Crystal record: Zr2V3Mo2 (R-3m)

Zr2V3Mo2 was modelled from Ti2V3Mo2 (R-3m) by replacing Ti by Hf, then replacing Hf by Zr.

How was it computed?
r2SCAN: meta-GGA DFT, gave the structure
HSE06: hybrid DFT, relaxed for itself
PBEsol: plane-wave DFT, relaxed for itself
MACE-MPA-0: machine-learned potential, relaxed for itself

Computing times, on virtual CPUs of a shared AMD EPYC server
Method | k-points | One run
r2SCAN | 9×9×6 | 90 s on 1 CPU
PBEsol | 9×9×6 | 51 s on 1 CPU
r2SCAN+SOC | 9×9×6 | 2 min on 2 CPUs
HSE06 | 7×7×5 | 56 s on 4 CPUs
MACE-MPA-0 | n/a | under 1 s on 1 CPU
One run is the wall time to compute the 7-atom cell from scratch, at fixed geometry with those k-points, plus any analysis of its bands, orbitals and charges, which differs between methods.

HSE06 tends to make a metal's bands too wide and its moments too large, so a GGA is often nearer to measurement. The density of states is a broadened average over interpolated bands, and can be 20% or more from the value at the Fermi level itself. A review of the runs doubts the volume per atom, density of states and formation energy from HSE06, as this method may have relaxed the cell to another structure than the given one.

Where are the atoms?
The crystal is trigonal (R-3m). Its primitive cell in extended XYZ format, in Å:
7
Lattice="2.2811 3.9509 -0.0001 -2.2811 3.9509 -0.0001 0 -2.6338 6.3175" pbc="T T T"
Zr 0 2.634 1.636
Zr 0 2.634 4.681
V 0 0 0
V 0 0 5.335
V 0 5.268 0.982
Mo 0 0 2.748
Mo 0 5.268 3.569

What is known of its stability?
At 0 K, PBEsol finds no imaginary vibration at the zone centre. In r2SCAN it is unstable against its elements.

What does the calculation predict?
Formation energy (eV/atom): r2SCAN gives 0.119, HSE06 gives 0.155, PBEsol gives 0.098, MACE-MPA-0 gives 0.102
Volume per atom (Å³): r2SCAN gives 16.27, HSE06 gives 16.12, PBEsol gives 15.81, MACE-MPA-0 gives 16.55
Bulk modulus (GPa): PBEsol gives 171, MACE-MPA-0 gives 158
Density of states at E_F (states/eV per atom): r2SCAN gives 1.29, HSE06 gives 0.96, PBEsol gives 1.37
Shear modulus (GPa): PBEsol gives 34, MACE-MPA-0 gives 29
Debye temperature from elasticity (K): PBEsol gives 278, MACE-MPA-0 gives 261
Highest phonon at Γ (cm⁻¹): PBEsol gives 233, MACE-MPA-0 gives 216

It has no band gap in r2SCAN. It has none in HSE06 either. The hybrid HSE12s in a DFT program has no result, as it relaxes the crystal to another structure.